Relaxed structures: GaB2N2As

Biaxial strain was applied to GaB2N2As in the (001) plane. Positive strain is tensile. Indices refer to the conventional cell of the ordered crystal (Cm). The atoms and the rest of the lattice relaxed, so that the only stress is the imposed one.

GaB2N2As (Cm), -1.2% biaxial strain in the (001) plane, relaxed in LDA (VASP):
{"group": "Cm", "cell": {"a": 9.658, "b": 2.983, "c": 4.418, "beta": 114.33}, "sites": [["As", "2a", 0.0166, 0.5, 0.2384], ["B", "2a", 0.0021, 0, 0.9293], ["B", "2a", 0.1874, 0.5, 0.7115], ["Ga", "2a", 0.3059, 0, 0.348], ["N", "2a", 0.1537, 0, 0.8713], ["N", "2a", 0.3343, 0.5, 0.6515]]}

GaB2N2As (Cm), +1.2% biaxial strain in the (001) plane, relaxed in LDA (VASP):
{"group": "Cm", "cell": {"a": 9.893, "b": 3.055, "c": 4.361, "beta": 114.81}, "sites": [["As", "2a", 0.0158, 0.5, 0.2377], ["B", "2a", 0.0023, 0, 0.9311], ["B", "2a", 0.188, 0.5, 0.7092], ["Ga", "2a", 0.3079, 0, 0.349], ["N", "2a", 0.1533, 0, 0.8746], ["N", "2a", 0.3326, 0.5, 0.6486]]}

GaB2N2As (Cm), +2.4% biaxial strain in the (001) plane, relaxed in LDA (VASP):
{"group": "Cm", "cell": {"a": 10.01, "b": 3.092, "c": 4.337, "beta": 115.01}, "sites": [["As", "2a", 0.0155, 0.5, 0.2375], ["B", "2a", 0.0023, 0, 0.9317], ["B", "2a", 0.1885, 0.5, 0.7081], ["Ga", "2a", 0.3086, 0, 0.3493], ["N", "2a", 0.1531, 0, 0.8759], ["N", "2a", 0.3319, 0.5, 0.6475]]}

GaB2N2As (Cm), +2.4% biaxial strain in the (001) plane, other dimensions held, relaxed in LDA (VASP):
{"group": "Cm", "cell": {"a": 10.01, "b": 3.092, "c": 4.406, "beta": 115.11}, "sites": [["As", "2a", 0.0156, 0.5, 0.2368], ["B", "2a", 0.0023, 0, 0.932], ["B", "2a", 0.1883, 0.5, 0.7075], ["Ga", "2a", 0.3086, 0, 0.3495], ["N", "2a", 0.153, 0, 0.8761], ["N", "2a", 0.3322, 0.5, 0.6481]]}
